Relaxed structures: HfZrO4

Films of HfZrO4 with (010) faces were cut to different thicknesses. Each has the bulk's composition, and bare surfaces. Indices refer to the conventional cell of the ordered crystal (Pmmn). On the tetragonal axes of the simpler crystal in which Zr and Hf aren't told apart, (010) is of the type {100}. The in-plane lattice was held at the bulk's, and all atoms relaxed.

The (010) surface of HfZrO4 (Pmmn), 5.4 Å film, relaxed in PBE (Quantum ESPRESSO):
18
Lattice="10.5229 0 0 0 3.6119 0 0 0 16.6081" pbc="T T F"
O 10.224 0 6.317
O 4.967 0 6.353
O 2.499 0 6.568
O 7.753 0 6.567
Zr 9.209 1.806 6.649
Hf 3.959 1.806 6.668
Zr 1.425 0 8.304
Hf 6.688 0 8.304
O 0.07 1.806 8.304
O 2.746 1.806 8.304
O 5.336 1.806 8.304
O 7.973 1.806 8.304
Hf 3.959 1.806 9.94
O 2.499 0 10.04
O 7.753 0 10.041
Zr 9.209 1.806 9.959
O 4.967 0 10.255
O 10.224 0 10.292

The (010) surface of HfZrO4 (Pmmn), 7.2 Å film, relaxed in PBE (Quantum ESPRESSO):
24
Lattice="10.5229 0 0 0 3.6119 0 0 0 18.4122" pbc="T T F"
O 0.374 0 6.338
O 3.2 0 6.399
O 5.632 0 6.379
O 8.446 0 6.422
Hf 4.498 1.806 6.789
Zr 9.738 1.806 6.778
Zr 1.804 0 7.842
Hf 7.069 0 7.886
O 0.687 1.806 8.147
O 5.96 1.806 8.162
O 3.216 1.806 8.347
O 8.463 1.806 8.36
O 2.06 0 10.052
O 7.307 0 10.065
O 4.563 0 10.25
O 9.836 0 10.265
Hf 3.454 1.806 10.526
Zr 8.719 1.806 10.57
Zr 0.785 0 11.634
Hf 6.025 0 11.624
O 2.077 1.806 11.99
O 4.89 1.806 12.033
O 7.322 1.806 12.013
O 10.149 1.806 12.074
